Relaxed structures: TiPtGe

In TiPtGe, one Ti atom in 8 was replaced by Y, La or Lu. All runs used one cell of 24 atoms, in which the atoms and the lattice relaxed.

Y substituting for Ti in TiPtGe (F-43m), 1 in 8, spin-polarized, relaxed in r2SCAN (VASP):
{"group": "F-43m", "cell": {"a": 12.016}, "sites": [["Ge", "4c", 0.25, 0.25, 0.25], ["Ge", "4d", 0.25, 0.25, 0.75], ["Ge", "24f", 0, 0, 0.2539], ["Pt", "16e", 0.125, 0.125, 0.625], ["Pt", "16e", 0.1307, 0.1307, 0.1307], ["Ti", "4b", 0, 0, 0.5], ["Ti", "24g", 0.0007, 0.25, 0.75], ["Y", "4a", 0, 0, 0]]}

Y substituting for Ti in TiPtGe (F-43m), 1 in 8, spin-polarized, relaxed in PBEsol (GPAW):
{"group": "F-43m", "cell": {"a": 11.952}, "sites": [["Ge", "4c", 0.25, 0.25, 0.25], ["Ge", "4d", 0.25, 0.25, 0.75], ["Ge", "24f", 0, 0, 0.2536], ["Pt", "16e", 0.1251, 0.1251, 0.6251], ["Pt", "16e", 0.1304, 0.1304, 0.1304], ["Ti", "4b", 0, 0, 0.5], ["Ti", "24g", 0.0008, 0.25, 0.75], ["Y", "4a", 0, 0, 0]]}

La substituting for Ti in TiPtGe (F-43m), 1 in 8, spin-polarized, relaxed in r2SCAN (VASP):
{"group": "F-43m", "cell": {"a": 12.088}, "sites": [["Ge", "4c", 0.25, 0.25, 0.25], ["Ge", "4d", 0.25, 0.25, 0.75], ["Ge", "24f", 0, 0, 0.2585], ["La", "4a", 0, 0, 0], ["Pt", "16e", 0.1256, 0.1256, 0.6256], ["Pt", "16e", 0.1327, 0.1327, 0.1327], ["Ti", "4b", 0, 0, 0.5], ["Ti", "24g", 0.0011, 0.25, 0.75]]}

La substituting for Ti in TiPtGe (F-43m), 1 in 8, spin-polarized, relaxed in PBEsol (GPAW):
{"group": "F-43m", "cell": {"a": 12.022}, "sites": [["Ge", "4c", 0.25, 0.25, 0.25], ["Ge", "4d", 0.25, 0.25, 0.75], ["Ge", "24f", 0, 0, 0.2581], ["La", "4a", 0, 0, 0], ["Pt", "16e", 0.1257, 0.1257, 0.6257], ["Pt", "16e", 0.1323, 0.1323, 0.1323], ["Ti", "4b", 0, 0, 0.5], ["Ti", "24g", 0.0013, 0.25, 0.75]]}

Lu substituting for Ti in TiPtGe (F-43m), 1 in 8, spin-polarized, relaxed in r2SCAN (VASP):
{"group": "F-43m", "cell": {"a": 11.992}, "sites": [["Ge", "4c", 0.25, 0.25, 0.25], ["Ge", "4d", 0.25, 0.25, 0.75], ["Ge", "24f", 0, 0, 0.2524], ["Lu", "4a", 0, 0, 0], ["Pt", "16e", 0.1249, 0.1249, 0.6249], ["Pt", "16e", 0.1299, 0.1299, 0.1299], ["Ti", "4b", 0, 0, 0.5], ["Ti", "24g", 0.0006, 0.25, 0.75]]}

Lu substituting for Ti in TiPtGe (F-43m), 1 in 8, spin-polarized, relaxed in PBEsol (GPAW):
{"group": "F-43m", "cell": {"a": 11.931}, "sites": [["Ge", "4c", 0.25, 0.25, 0.25], ["Ge", "4d", 0.25, 0.25, 0.75], ["Ge", "24f", 0, 0, 0.2523], ["Lu", "4a", 0, 0, 0], ["Pt", "16e", 0.125, 0.125, 0.625], ["Pt", "16e", 0.1296, 0.1296, 0.1296], ["Ti", "4b", 0, 0, 0.5], ["Ti", "24g", 0.0007, 0.25, 0.75]]}
